Computed properties of Zr3Ge3N8 (R-3m)

The starting structure is that of Ge3N4 (Fd-3m), with half of the Ge replaced by Zr in one ordered arrangement.

How was it computed?
VASP relaxed the cell in PBEsol, with PBE PAW potentials (N, Ge_d, Zr_sv), a 520 eV cutoff, Gaussian smearing of 0.02 eV. A copy was also relaxed with the machine-learned potential PET-MAD-S 1.6.

What does the calculation predict?
Property | PBEsol | PET-MAD-S 1.6
Formation energy (eV/atom) | −0.714 | −0.747
Mean static permittivity | 32.7 | n/a
Bulk modulus (GPa) | 206 | 211
Mean electronic permittivity | 9.38 | n/a
Shear modulus (GPa) | 76 | 80

What is known of its stability?
At 0 K, PBEsol finds no imaginary vibration at the zone centre.

Where are the atoms?
Trigonal, R-3m (No. 166, hexagonal axes), with a = 6.084 Å, c = 15.476 Å
N 18h (0.1775, 0.3550, 0.0746), 6c (0, 0, 0.2667)
Ge 9e (0, 1/2, 0)
Zr 3b (0, 0, 1/2), 6c (0, 0, 0.1254)

Ge has 6 N at 2.04 to 2.06 Å.

Computing times, on virtual CPUs of a shared server
Method | k-points | One run
PBEsol (VASP) | 5×5×5 | 3.7 min on 1 CPU
r2SCAN (VASP) | 5×5×5 | 6.3 min on 1 CPU
PET-MAD-S 1.6 | n/a | under 1 s on 1 CPU
One run is the wall time to compute the 14-atom cell from scratch, at fixed geometry with those k-points, plus any analysis of its bands, orbitals and charges, which differs between methods.